Tetragonal CdMgCo2Al from first principles

This crystal was built from CaMgPt2Al (I-4m2) by replacing Ca by Cd, then replacing Pt by Co.

The geometry is from r2SCAN (our DFT code, 500 eV cutoff) under symmetry constraints. Values from the hybrid HSE06 (our DFT code) and PBEsol (our DFT code) follow a separate relaxation.

Computing times, on virtual CPUs of a shared AMD EPYC server
Method | k-points | One run
r2SCAN (our DFT code) | 9×9×9 | 88 s on 1 CPU
PBEsol (our DFT code) | 9×9×9 | 54 s on 1 CPU
r2SCAN (our DFT code, second run) | 9×9×9 | 62 s on 1 CPU
r2SCAN+SOC (VASP) | 9×9×9 | not given
MS-B86bl (VASP) | 9×9×9 | not given
HSE06 (our DFT code) | 7×7×7 | 64 s on 6 CPUs
HISS (our DFT code) | 7×7×7 | 52 s on 6 CPUs
PBEsol+DMFT (w2dynamics) | 12×12×12 | not given
One run is the wall time to compute the 5-atom cell from scratch, at fixed geometry with those k-points, plus any analysis of its bands, orbitals and charges, which differs between methods. DMFT's k-points and times are for primitive cells, which can have fewer atoms, and one run covers its bands and all the iterations of its loop.

A machine-learned potential finds that this structure, once disturbed, distorts and gains at least 151 meV per atom. r2SCAN tends to overstate a metal's moments. HSE06 tends to make a metal's bands too wide and its moments too large, so a GGA is often nearer to measurement. The density of states is a broadened average over interpolated bands, and can be 20% or more from the value at the Fermi level itself. Bulk CdMgCo2Al was computed with parallel spins. At its relaxed geometry under PBEsol, the lower of two antiparallel starts ends within 15 meV per magnetic atom, so the true order is left open. That test may not hold for r2SCAN, which finds much larger moments.

Property | Method and value
Formation energy (eV/atom) | r2SCAN gives 0.342, HSE06 gives 0.226, PBEsol gives 0.318
Spin moment per atom (μB) | r2SCAN gives 0.51, HSE06 gives 0.64, PBEsol gives 0.31
Volume per atom (Å³) | r2SCAN gives 16.33, HSE06 gives 17.18, PBEsol gives 15.55
Density of states at E_F (states/eV per atom) | r2SCAN gives 0.57, HSE06 gives 0.27, PBEsol gives 1.18

It has no band gap in r2SCAN, and the states at the Fermi level are mainly Co d. It has none in HSE06 or HISS either. Dynamical mean-field theory (PBEsol+DMFT in w2dynamics; U = 7.3 eV and J = 0.88 eV on Co d) describes the paramagnet at 600 K. Such results depend on U and J. The paramagnet is a metal whose quasiparticles are damped, so its mass enhancement is rough. It has a mass enhancement of 3.1 and unscreened d moments of up to 0.9 μB.

At 0 K, r2SCAN finds no imaginary vibration at the zone centre, though PBEsol finds it unstable against strain. In r2SCAN it is unstable against its elements.

The crystal is tetragonal (I-4m2). Its primitive cell in POSCAR format:
CdMgCo2Al
1.0
0 -3.7575 0
-3.7575 0 0
1.8787 -1.8787 -5.7847
Mg Al Cd Co
1 1 1 2
Direct
0.25 0.25 0.5
0.75 0.75 0.5
0 0 0
0.4038 0.5962 0.1924
0.5962 0.4038 0.8076